BiAlF6 (R-3)

The starting structure is a calculated one from the Alexandria database (agm003764436).

The geometry is from HSE06 (our DFT code, 420 eV cutoff) under symmetry constraints. Single-point runs followed with the hybrid DD-r2SCANH+SOC (our DFT code). Values from r2SCAN (our DFT code) and the machine-learned potential PET-MAD-S 1.6 follow a separate relaxation.

Computing times, on virtual CPUs of a shared AMD EPYC server
Method | k-points | One run
HSE06 (our DFT code) | 6×6×6 | 56 s on 2 CPUs
r2SCAN (our DFT code) | 6×6×6 | 26 s on 1 CPU
r2SCAN+D4 (VASP) | 6×6×6 | not given
DD-r2SCANH+SOC (our DFT code) | 3×3×3 | 2.9 min on 2 CPUs
HSE06+BSE (VASP) | 6×6×6 | not given
PET-MAD-S 1.6 | n/a | under 1 s on 1 CPU
One run is the wall time to compute the 8-atom cell from scratch, at fixed geometry with those k-points, plus any analysis of its bands, orbitals and charges, which differs between methods. One run of DD-r2SCANH+SOC (our DFT code) leaves out the run for its permittivity. The time of a method with +BSE in its name includes its semilocal bands and screening, but not the run whose gap it borrows.

DD-r2SCANH is a dielectric-dependent global hybrid on r2SCAN, whose share of exact exchange is 1/ε∞. By the cell's electronic permittivity in r2SCAN, 1/ε∞ is 44.8%.

The crystal is trigonal (R-3). Its primitive cell in fractional coordinates:
a, b, c = 5.681, 5.681, 5.681 Å; α, β, γ = 58.3°, 58.3°, 58.3°
F 0.718 0.1938 0.3656
F 0.282 0.8062 0.6344
F 0.1938 0.3656 0.718
F 0.8062 0.6344 0.282
F 0.3656 0.718 0.1938
F 0.6344 0.282 0.8062
Al 0.5 0.5 0.5
Bi 0 0 0

Al has 6 F at 1.81 Å; Bi has 6 F at 2.27 Å.

At 0 K, HSE06 finds no imaginary vibration at the zone centre, though PET-MAD-S 1.6 finds it unstable, with imaginary vibration in a supercell of 64 atoms (down to 55i cm⁻¹).

Property | Method and value
Band gap (eV) | HSE06 gives 7.16, r2SCAN gives 6.10, DD-r2SCANH+SOC gives 8.92
Formation energy (eV/atom) | HSE06 gives −3.069, r2SCAN gives −3.189, PET-MAD-S 1.6 gives −3.205
Volume per atom (Å³) | HSE06 gives 15.57, r2SCAN gives 13.84, PET-MAD-S 1.6 gives 13.66
Bulk modulus (GPa) | PET-MAD-S 1.6 gives 21
Harmonic-mean electron mass (m_e) | r2SCAN gives 0.967
Shear modulus (GPa) | PET-MAD-S 1.6 gives 21

Local-orbital PBEsol+D3 in the program SIESTA disagrees on the bulk modulus, giving 46 GPa. Excitons were added by the Bethe-Salpeter equation (HSE06+BSE, in VASP), on PBEsol bands moved rigidly to the gap of HSE06. In tests, such excitons' binding energies lay up to 35% above those of published calculations. The ions are held still. In a polar crystal their screening weakens the real binding, at times severalfold if it is well under 1 eV. The equation's k-mesh and limited bands can put its refractive index 5% off, or 10% near the absorption edge. HSE06's gap is often 1 to 3 eV too narrow in a wide-gap crystal, and about 1 eV in a thin film, which puts the excitons too low by as much, and an index up to 15% too high. In HSE06+BSE, the lowest direct exciton's binding energy is 1.57 eV, the lowest bright exciton's energy is 5.59 eV and the mean refractive index at 589 nm is 1.61. The binding energy counts from the smallest direct gap, and that exciton is bright.